Relaxed structures: MgCdZnTe3

Films of MgCdZnTe3 with (11-20) faces were cut to different thicknesses. Each has the bulk's composition, and bare surfaces. Indices refer to the conventional cell of the ordered crystal (P3m1). The in-plane lattice was held at the bulk's, and all atoms relaxed.

The (11-20) surface of MgCdZnTe3 (P3m1), 4.5 Å film, relaxed in PBE (VASP):
12
Lattice="11.1978 0 0 0 7.87 0 0 0 15.2719" pbc="T T F"
Te 1.147 1.409 6.237
Te 8.617 4.236 6.165
Te 4.681 6.769 6.417
Zn 3.537 1.111 7.282
Mg 11.095 3.643 7.287
Cd 7.316 6.443 7.356
Cd 7.316 2.508 7.916
Zn 3.537 5.046 7.99
Mg 11.095 7.578 7.985
Te 4.681 2.834 8.855
Te 1.147 5.344 9.034
Te 8.617 0.301 9.107

The (11-20) surface of MgCdZnTe3 (P3m1), 6.8 Å film, relaxed in PBE (VASP):
18
Lattice="11.1978 0 0 0 7.87 0 0 0 17.5438" pbc="T T F"
Te 8.425 3.91 6.216
Te 1.072 1.303 6.312
Te 4.524 6.623 6.454
Mg 11.096 3.726 6.896
Cd 7.271 6.351 6.934
Zn 3.556 1.114 7.098
Mg 0.244 0.2 8.772
Te 8.599 0.168 8.772
Te 4.696 2.828 8.772
Cd 7.628 2.881 8.772
Te 1.099 5.373 8.772
Zn 3.828 5.457 8.772
Zn 3.556 1.114 10.445
Mg 11.096 3.726 10.648
Cd 7.271 6.351 10.61
Te 4.524 6.623 11.09
Te 1.072 1.303 11.231
Te 8.425 3.91 11.328

The (11-20) surface of MgCdZnTe3 (P3m1), 9.1 Å film, relaxed in PBE (VASP):
24
Lattice="11.1978 0 0 0 7.87 0 0 0 19.8156" pbc="T T F"
Te 8.45 3.948 6.116
Te 1.076 1.315 6.242
Te 4.519 6.609 6.475
Mg 11.051 3.66 7.038
Cd 7.245 6.292 7.06
Zn 3.506 1.069 7.18
Cd 7.517 2.767 8.512
Mg 0.166 0.113 8.58
Zn 3.789 5.367 8.704
Te 8.545 0.118 8.876
Te 4.643 2.759 8.852
Te 1.082 5.334 8.867
Te 1.082 1.399 10.949
Te 8.545 4.053 10.94
Te 4.643 6.694 10.963
Zn 3.789 1.432 11.111
Mg 0.166 4.048 11.236
Cd 7.517 6.702 11.303
Zn 3.506 5.004 12.636
Cd 7.245 2.357 12.756
Mg 11.051 7.595 12.777
Te 4.519 2.674 13.341
Te 1.076 5.25 13.574
Te 8.45 0.013 13.699
